Relaxed structures: Ti2NbSi2

In Ti2NbSi2, one Ti atom in 12 was replaced by Sc, Mn or Zr. All runs used one cell of 30 atoms, in which the atoms and the lattice relaxed.

Sc substituting for Ti in Ti2NbSi2 (P4/mbm), 1 in 12, relaxed in r2SCAN:
{"group": "Amm2", "cell": {"a": 10.318, "b": 9.488, "c": 9.516}, "sites": [["Nb", "4e", 0.5, 0.2499, 0.75], ["Nb", "8f", 0.1699, 0.2492, 0.2499], ["Sc", "2a", 0, 0, 0.675], ["Si", "2b", 0.5, 0, 0.1257], ["Si", "2b", 0.5, 0, 0.8746], ["Si", "4c", 0.1672, 0, 0.1262], ["Si", "4c", 0.1712, 0, 0.8772], ["Si", "4e", 0.5, 0.1255, 0.4997], ["Si", "8f", 0.1691, 0.1265, 0.4977], ["Ti", "2a", 0, 0, 0.3253], ["Ti", "4c", 0.3339, 0, 0.673], ["Ti", "4c", 0.3346, 0, 0.326], ["Ti", "4d", 0, 0.1734, 0.0002], ["Ti", "8f", 0.335, 0.173, 0.001]]}

Sc substituting for Ti in Ti2NbSi2 (P4/mbm), 1 in 12, relaxed in PBEsol:
{"group": "Amm2", "cell": {"a": 10.19, "b": 9.447, "c": 9.476}, "sites": [["Nb", "4e", 0.5, 0.2499, 0.75], ["Nb", "8f", 0.1697, 0.2493, 0.2499], ["Sc", "2a", 0, 0, 0.6749], ["Si", "2b", 0.5, 0, 0.1263], ["Si", "2b", 0.5, 0, 0.8741], ["Si", "4c", 0.1671, 0, 0.1267], ["Si", "4c", 0.171, 0, 0.8766], ["Si", "4e", 0.5, 0.126, 0.4997], ["Si", "8f", 0.169, 0.127, 0.4979], ["Ti", "2a", 0, 0, 0.3255], ["Ti", "4c", 0.3341, 0, 0.6729], ["Ti", "4c", 0.3345, 0, 0.326], ["Ti", "4d", 0, 0.1734, 0.0002], ["Ti", "8f", 0.3349, 0.173, 0.0011]]}

Mn substituting for Ti in Ti2NbSi2 (P4/mbm), 1 in 12, spin-polarized, relaxed in r2SCAN:
{"group": "Amm2", "cell": {"a": 10.24, "b": 9.484, "c": 9.44}, "sites": [["Mn", "2a", 0, 0, 0.6641], ["Nb", "4e", 0.5, 0.2495, 0.2504], ["Nb", "8f", 0.1649, 0.2499, 0.2505], ["Si", "2b", 0.5, 0, 0.1259], ["Si", "2b", 0.5, 0, 0.8746], ["Si", "4c", 0.1614, 0, 0.871], ["Si", "4c", 0.1669, 0, 0.1252], ["Si", "4e", 0.5, 0.1259, 0.5013], ["Si", "8f", 0.1669, 0.1256, 0.5009], ["Ti", "2a", 0, 0, 0.3267], ["Ti", "4c", 0.3325, 0, 0.6737], ["Ti", "4c", 0.3334, 0, 0.3288], ["Ti", "4d", 0, 0.1742, 0.0021], ["Ti", "8f", 0.3325, 0.1725, 0.9995]]}

Mn substituting for Ti in Ti2NbSi2 (P4/mbm), 1 in 12, spin-polarized, relaxed in PBEsol:
{"group": "Amm2", "cell": {"a": 10.049, "b": 9.459, "c": 9.39}, "sites": [["Mn", "2a", 0, 0, 0.6606], ["Nb", "4e", 0.5, 0.2493, 0.2508], ["Nb", "8f", 0.1636, 0.2495, 0.2506], ["Si", "2b", 0.5, 0, 0.1262], ["Si", "2b", 0.5, 0, 0.8736], ["Si", "4c", 0.1574, 0, 0.8684], ["Si", "4c", 0.1669, 0, 0.1255], ["Si", "4e", 0.5, 0.1265, 0.5021], ["Si", "8f", 0.1649, 0.1253, 0.5022], ["Ti", "2a", 0, 0, 0.3266], ["Ti", "4c", 0.3313, 0, 0.6739], ["Ti", "4c", 0.3326, 0, 0.3296], ["Ti", "4d", 0, 0.1739, 0.0035], ["Ti", "8f", 0.3312, 0.1727, 0.9986]]}

Zr substituting for Ti in Ti2NbSi2 (P4/mbm), 1 in 12, relaxed in r2SCAN:
{"group": "Amm2", "cell": {"a": 10.349, "b": 9.479, "c": 9.517}, "sites": [["Nb", "4e", 0.5, 0.2498, 0.75], ["Nb", "8f", 0.1697, 0.2494, 0.2496], ["Si", "2b", 0.5, 0, 0.1256], ["Si", "2b", 0.5, 0, 0.8746], ["Si", "4c", 0.1666, 0, 0.1267], ["Si", "4c", 0.1731, 0, 0.8784], ["Si", "4e", 0.5, 0.1255, 0.4995], ["Si", "8f", 0.1703, 0.1269, 0.4972], ["Ti", "2a", 0, 0, 0.3274], ["Ti", "4c", 0.3346, 0, 0.3257], ["Ti", "4c", 0.3349, 0, 0.6725], ["Ti", "4d", 0, 0.1727, 0.9996], ["Ti", "8f", 0.3352, 0.1728, 0.0013], ["Zr", "2a", 0, 0, 0.6754]]}

Zr substituting for Ti in Ti2NbSi2 (P4/mbm), 1 in 12, relaxed in PBEsol:
{"group": "Amm2", "cell": {"a": 10.214, "b": 9.44, "c": 9.482}, "sites": [["Nb", "4e", 0.5, 0.2498, 0.75], ["Nb", "8f", 0.1695, 0.2496, 0.2496], ["Si", "2b", 0.5, 0, 0.1262], ["Si", "2b", 0.5, 0, 0.8741], ["Si", "4c", 0.1664, 0, 0.1272], ["Si", "4c", 0.1734, 0, 0.8779], ["Si", "4e", 0.5, 0.1261, 0.4995], ["Si", "8f", 0.1703, 0.1275, 0.4971], ["Ti", "2a", 0, 0, 0.3274], ["Ti", "4c", 0.3346, 0, 0.3256], ["Ti", "4c", 0.335, 0, 0.6726], ["Ti", "4d", 0, 0.1729, 0.9993], ["Ti", "8f", 0.3352, 0.1728, 0.0014], ["Zr", "2a", 0, 0, 0.6755]]}
